Relaxed structures: CdMg4ZnO6

One point defect at a time was put into CdMg4ZnO6: O vacancy (next to 1 Cd and 3 Mg); Mg vacancy (site 1 of 4); Cd interstitial. The perfect cell has 36 atoms. Its lattice was held, and the atoms relaxed.

A neutral O vacancy (next to 1 Cd and 3 Mg) in CdMg4ZnO6 (Cm), 36-atom cell, relaxed in r2SCAN (VASP):
35
Lattice="-5.9924 4.9574 -0.0482 5.9924 4.9574 0.0482 1.9098 0 -7.5653" pbc="T T T"
Mg 5.07 3.305 -7.157
Mg -0.911 4.941 -7.187
Mg 5.082 6.627 -7.139
Mg 2.362 1.556 -6.805
Mg 2.362 5.053 -6.805
Mg 2.407 8.262 -6.767
O -3.577 4.931 -5.707
O 2.416 6.637 -5.659
O -0.628 1.73 -5.263
O -0.628 4.88 -5.263
O 5.198 3.305 -5.214
Cd 0.927 3.305 -4.884
Cd 6.471 4.968 -4.554
Cd 0.479 6.599 -4.602
Mg -2.255 4.92 -4.207
Mg 3.737 6.647 -4.159
Mg 3.682 3.305 -4.023
O -2.409 3.305 -3.065
O -2.382 6.577 -3.051
O 3.611 4.99 -3.003
O 0.9 3.305 -2.539
O -5.114 4.945 -2.498
O 0.878 6.622 -2.45
Mg 1.842 1.653 -2.045
Mg 1.842 4.957 -2.045
Mg 1.87 8.262 -2.029
Zn -0.915 3.305 -1.726
Zn 5.04 4.958 -1.592
Zn -0.953 6.61 -1.64
O -1.031 1.657 -0.532
O -1.031 4.953 -0.532
O -1.034 8.262 -0.491
O -3.764 3.305 -0.176
O -3.786 6.612 -0.159
O 2.206 4.955 -0.111

A neutral O vacancy (next to 1 Cd and 3 Mg) in CdMg4ZnO6 (Cm), 36-atom cell, relaxed in PBEsol (VASP):
35
Lattice="-5.9909 4.9706 -0.0417 5.9909 4.9706 0.0417 1.9175 0 -7.5715" pbc="T T T"
Mg 5.08 3.314 -7.17
Mg -0.902 4.955 -7.191
Mg 5.089 6.643 -7.149
Mg 2.362 1.568 -6.803
Mg 2.362 5.059 -6.803
Mg 2.409 8.284 -6.773
O -3.563 4.946 -5.703
O 2.428 6.653 -5.661
O -0.605 1.733 -5.261
O -0.605 4.895 -5.261
O 5.223 3.314 -5.22
Cd 0.924 3.314 -4.867
Cd 6.488 4.981 -4.569
Cd 0.497 6.617 -4.611
Mg -2.241 4.936 -4.197
Mg 3.75 6.662 -4.155
Mg 3.7 3.314 -4.022
O -2.403 3.314 -3.059
O 3.607 5.004 -3.005
O -2.384 6.595 -3.046
O 0.888 3.314 -2.55
O -5.122 4.958 -2.503
O 0.869 6.64 -2.461
Mg 1.831 1.658 -2.05
Mg 1.831 4.969 -2.05
Mg 1.862 8.284 -2.037
Zn -0.919 3.314 -1.72
Zn 5.036 4.972 -1.605
Zn -0.955 6.626 -1.647
O -1.03 1.661 -0.542
O -1.03 4.966 -0.542
O -1.032 8.284 -0.507
O -3.764 3.314 -0.171
O -3.79 6.631 -0.152
O 2.201 4.967 -0.11

A neutral Mg vacancy (site 1 of 4) in CdMg4ZnO6 (Cm), 36-atom cell, spin-polarized, relaxed in r2SCAN (VASP):
35
Lattice="-5.9924 4.9574 -0.0482 5.9924 4.9574 0.0482 1.9098 0 -7.5653" pbc="T T T"
O 4.198 4.957 -7.516
Mg 5.109 3.254 -7.211
Mg -0.947 4.957 -7.178
Mg 5.109 6.661 -7.211
Mg 2.374 1.648 -6.757
Mg 2.365 4.957 -6.812
Mg 2.374 8.267 -6.757
O 2.403 3.319 -5.69
O -3.659 4.957 -5.7
O 2.403 6.596 -5.69
O -0.642 1.735 -5.341
O -0.729 4.957 -5.255
O -0.642 8.179 -5.341
Cd 0.538 3.362 -4.553
Cd 0.538 6.553 -4.553
Cd 6.375 4.957 -4.495
Mg 3.72 3.277 -4.202
Mg -2.366 4.957 -4.198
Mg 3.72 6.638 -4.202
O 4.062 4.957 -3.254
O -2.385 3.298 -3.088
O -2.385 6.617 -3.088
O 0.783 3.156 -2.461
O -5.011 4.957 -2.5
O 0.783 6.759 -2.461
Mg 1.911 1.652 -2.013
Mg 1.911 8.263 -2.013
Zn -0.961 3.326 -1.649
Zn 5.105 4.957 -1.603
Zn -0.961 6.589 -1.649
O -1.011 1.653 -0.535
O -1.08 4.957 -0.511
O -1.011 8.262 -0.535
O -3.772 3.32 -0.158
O -3.772 6.595 -0.158

A neutral Mg vacancy (site 1 of 4) in CdMg4ZnO6 (Cm), 36-atom cell, spin-polarized, relaxed in PBEsol (VASP):
35
Lattice="-5.9909 4.9706 -0.0417 5.9909 4.9706 0.0417 1.9175 0 -7.5715" pbc="T T T"
O 4.211 4.971 -7.534
Mg 5.103 3.281 -7.234
Mg -0.943 4.971 -7.181
Mg 5.103 6.661 -7.234
Mg 2.359 1.655 -6.75
Mg 2.399 4.971 -6.833
Mg 2.359 8.286 -6.75
O 2.411 3.332 -5.687
O -3.689 4.971 -5.675
O 2.411 6.609 -5.687
O -0.6 1.766 -5.349
O -0.6 8.175 -5.349
O -0.744 4.971 -5.245
Cd 0.556 3.395 -4.554
Cd 0.556 6.546 -4.554
Cd 6.341 4.971 -4.493
Mg 3.747 3.272 -4.215
Mg -2.383 4.971 -4.168
Mg 3.747 6.669 -4.215
O 4.153 4.971 -3.304
O -2.388 3.299 -3.075
O -2.388 6.642 -3.075
O 0.772 3.178 -2.473
O -4.995 4.971 -2.506
O 0.772 6.764 -2.473
Mg 1.896 1.671 -2.011
Mg 1.896 8.271 -2.011
Zn -0.959 3.34 -1.653
Zn -0.959 6.601 -1.653
Zn 5.121 4.971 -1.602
O -1.01 1.658 -0.552
O -1.01 8.284 -0.552
O -1.083 4.971 -0.515
O -3.788 3.329 -0.141
O -3.788 6.612 -0.141

A neutral Cd interstitial in CdMg4ZnO6 (Cm), 36-atom cell, relaxed in r2SCAN (VASP):
37
Lattice="-5.9924 4.9574 -0.0482 5.9924 4.9574 0.0482 1.9098 0 -7.5653" pbc="T T T"
Mg 5.005 3.276 -7.116
Mg 4.979 6.503 -7.108
Mg -1.208 5.027 -6.903
Mg 2.348 1.635 -6.841
Mg 2.388 8.236 -6.766
Mg 2.357 4.952 -6.73
O 2.436 3.252 -5.78
O -3.429 4.949 -5.835
O 2.394 6.618 -5.694
O 5.352 3.328 -5.233
O 5.286 6.574 -5.232
O -0.738 4.902 -5.054
Cd 0.574 3.279 -4.689
Cd 0.48 6.597 -4.552
Cd 6.566 4.971 -4.523
Mg 3.677 3.228 -4.279
Mg 3.64 6.441 -4.224
Mg -2.406 4.872 -4.033
O 3.178 4.811 -3.3
O -2.122 6.689 -3.086
O -2.155 2.993 -2.935
O -4.083 4.828 -2.938
O 0.994 3.096 -2.501
Zn -0.467 1.891 -2.423
O 0.865 6.541 -2.385
Mg 2.186 1.58 -2.056
Mg 1.732 4.828 -2.053
Mg 1.945 8.09 -2.079
Cd 4.999 4.573 -1.877
Zn -0.918 6.549 -1.559
Zn -1.664 3.528 -1.066
O -1.143 1.798 -0.383
O -1.081 8.108 -0.363
O -3.697 3.293 -0.204
O 2.159 4.902 -0.158
O -1.204 5.113 -0.23
O -3.805 6.614 -0.188

A neutral Cd interstitial in CdMg4ZnO6 (Cm), 36-atom cell, relaxed in PBEsol (VASP):
37
Lattice="-5.9909 4.9706 -0.0417 5.9909 4.9706 0.0417 1.9175 0 -7.5715" pbc="T T T"
Mg 5.013 3.286 -7.128
Mg 4.982 6.519 -7.118
Mg -1.199 5.043 -6.905
Mg 2.348 1.639 -6.843
Mg 2.387 8.258 -6.766
Mg 2.354 4.964 -6.735
O 2.448 3.262 -5.779
O -3.423 4.962 -5.829
O 2.393 6.632 -5.696
O -0.616 8.304 -5.281
O 5.296 6.59 -5.233
O -0.724 4.907 -5.052
Cd 0.586 3.283 -4.701
Cd 0.484 6.606 -4.557
Cd 6.571 4.986 -4.542
Mg 3.695 3.232 -4.271
Mg 3.64 6.457 -4.223
Mg -2.401 4.875 -4.026
O 3.22 4.822 -3.28
O -2.12 6.686 -3.09
O -2.162 3.011 -2.936
O -4.105 4.841 -2.936
O 1.01 3.107 -2.521
Zn -0.466 1.925 -2.439
O 0.864 6.544 -2.397
Mg 2.185 1.581 -2.058
Mg 1.743 4.839 -2.057
Mg 1.922 8.111 -2.08
Cd 5.025 4.613 -1.865
Zn -0.917 6.569 -1.569
Zn -1.675 3.542 -1.062
O -1.146 1.8 -0.4
O -1.078 8.132 -0.38
O -3.701 3.302 -0.195
O 2.152 4.914 -0.154
O -1.211 5.133 -0.242
O -3.809 6.635 -0.18
